Relaxed structures: LaAuAs

Films of LaAuAs with (11-20) faces were cut to different thicknesses. Each has the bulk's composition, and bare surfaces. Indices refer to the conventional cell of the ordered crystal (P63/mmc). The in-plane lattice was held at the bulk's, and all atoms relaxed.

The (11-20) surface of LaAuAs (P63/mmc), 4.4 Å film, relaxed in PBEsol (our DFT code):
12
Lattice="8.3506 0 0 0 7.5807 0 0 0 15.1909" pbc="T T F"
Au 6.263 1.224 6.28
Au 2.088 6.357 6.28
As 2.088 1.428 6.511
As 6.263 6.153 6.511
La 0 3.79 6.917
La 4.175 3.79 6.917
La 0 0 8.274
La 4.175 0 8.274
As 6.263 2.362 8.68
As 2.088 5.218 8.68
Au 2.088 2.567 8.911
Au 6.263 5.014 8.911

The (11-20) surface of LaAuAs (P63/mmc), 4.4 Å film, relaxed in r2SCAN (VASP):
12
Lattice="8.5524 0 0 0 7.6205 0 0 0 15.1909" pbc="T T F"
Au 6.414 1.22 6.211
Au 2.138 6.4 6.211
As 2.138 1.465 6.547
As 6.414 6.155 6.547
La 0 3.81 6.932
La 4.276 3.81 6.932
La 0 0 8.259
La 4.276 0 8.259
As 6.414 2.345 8.644
As 2.138 5.276 8.644
Au 2.138 2.59 8.98
Au 6.414 5.031 8.98

The (11-20) surface of LaAuAs (P63/mmc), 6.6 Å film, relaxed in PBEsol (our DFT code):
18
Lattice="8.3506 0 0 0 7.5807 0 0 0 17.3819" pbc="T T F"
As 2.088 1.46 6.328
As 6.263 6.12 6.328
Au 6.263 1.101 6.522
Au 2.088 6.48 6.522
La 0 3.79 6.677
La 4.175 3.79 6.677
La 0 0 8.691
La 4.175 0 8.691
Au 2.088 2.343 8.691
As 6.263 2.588 8.691
As 2.088 4.993 8.691
Au 6.263 5.237 8.691
La 0 3.79 10.705
La 4.175 3.79 10.705
Au 6.263 1.101 10.86
Au 2.088 6.48 10.86
As 2.088 1.46 11.054
As 6.263 6.12 11.054

The (11-20) surface of LaAuAs (P63/mmc), 6.6 Å film, relaxed in r2SCAN (VASP):
18
Lattice="8.5524 0 0 0 7.6205 0 0 0 17.3819" pbc="T T F"
As 2.138 1.471 6.323
As 6.414 6.15 6.323
Au 6.414 1.122 6.472
Au 2.138 6.499 6.472
La 0 3.81 6.664
La 4.276 3.81 6.664
La 0 0 8.691
La 4.276 0 8.691
Au 2.138 2.383 8.691
As 6.414 2.528 8.691
As 2.138 5.092 8.691
Au 6.414 5.237 8.691
La 0 3.81 10.718
La 4.276 3.81 10.718
Au 6.414 1.122 10.91
Au 2.138 6.499 10.91
As 2.138 1.471 11.058
As 6.414 6.15 11.058

The (11-20) surface of LaAuAs (P63/mmc), 8.8 Å film, relaxed in PBEsol (our DFT code):
24
Lattice="8.3506 0 0 0 7.5807 0 0 0 19.5728" pbc="T T F"
Au 6.263 1.261 6.3
Au 2.088 6.32 6.3
As 2.088 1.442 6.458
As 6.263 6.139 6.458
La 0 3.79 6.636
La 4.175 3.79 6.636
La 0 0 8.447
La 4.175 0 8.447
As 6.263 2.584 8.706
As 2.088 4.997 8.706
Au 2.088 2.504 8.766
Au 6.263 5.077 8.766
Au 6.263 1.287 10.807
Au 2.088 6.294 10.807
As 2.088 1.206 10.867
As 6.263 6.375 10.867
La 0 3.79 11.126
La 4.175 3.79 11.126
La 0 0 12.937
La 4.175 0 12.937
As 6.263 2.348 13.115
As 2.088 5.233 13.115
Au 2.088 2.529 13.273
Au 6.263 5.051 13.273
